Relaxed structures: InGaPSb

In InGaPSb, one Ga atom in 7 was replaced by Ti, Ge or Cd. All runs used one cell of 28 atoms, in which the atoms and the lattice relaxed.

Ti substituting for Ga in InGaPSb (R3m), 1 in 7, relaxed in PBE:
{"group": "R3", "cell": {"a": 11.383, "c": 21.204}, "sites": [["Ga", "9b", 0.0457, 0.8092, 0.6592], ["Ga", "9b", 0.143, 0.4317, 0.9933], ["In", "3a", 0, 0, 0.5105], ["In", "9b", 0.045, 0.8134, 0.1749], ["In", "9b", 0.1442, 0.4274, 0.5112], ["P", "3a", 0, 0, 0.631], ["P", "9b", 0.0456, 0.8108, 0.2963], ["P", "9b", 0.1419, 0.4274, 0.6332], ["Sb", "3a", 0, 0, 0.1048], ["Sb", "9b", 0.0498, 0.8112, 0.7863], ["Sb", "9b", 0.1429, 0.4273, 0.1202], ["Ti", "3a", 0, 0, 0.9799]]}

Ge substituting for Ga in InGaPSb (R3m), 1 in 7, relaxed in PBE:
{"group": "R3", "cell": {"a": 11.383, "c": 21.365}, "sites": [["Ga", "9b", 0.0463, 0.8138, 0.6601], ["Ga", "9b", 0.1384, 0.4356, 0.9916], ["Ge", "3a", 0, 0, 0.9856], ["In", "3a", 0, 0, 0.5097], ["In", "9b", 0.0456, 0.8093, 0.1752], ["In", "9b", 0.1394, 0.4227, 0.512], ["P", "3a", 0, 0, 0.6295], ["P", "9b", 0.0399, 0.8047, 0.2956], ["P", "9b", 0.1278, 0.4091, 0.6314], ["Sb", "3a", 0, 0, 0.1148], ["Sb", "9b", 0.0475, 0.813, 0.7868], ["Sb", "9b", 0.1446, 0.4288, 0.1175]]}
